Relaxed structures: ScPb2TaO6

In ScPb2TaO6, every Ta atom was replaced by Nb or Bi. Each began in the structure of ScPb2TaO6, and the atoms and the lattice relaxed within its symmetry.

ScPb2BiO6 (Amm2), held on the lattice of ScPb2TaO6, relaxed in PBE (Quantum ESPRESSO):
{"group": "Amm2", "cell": {"a": 8.177, "b": 5.84, "c": 5.937}, "sites": [["Bi", "2b", 0.5, 0, 0.5012], ["O", "4c", 0.2502, 0, 0.4652], ["O", "4d", 0, 0.2329, 0.228], ["O", "4e", 0.5, 0.2258, 0.2174], ["Pb", "4c", 0.2185, 0, 0.0538], ["Sc", "2a", 0, 0, 0.5122]]}
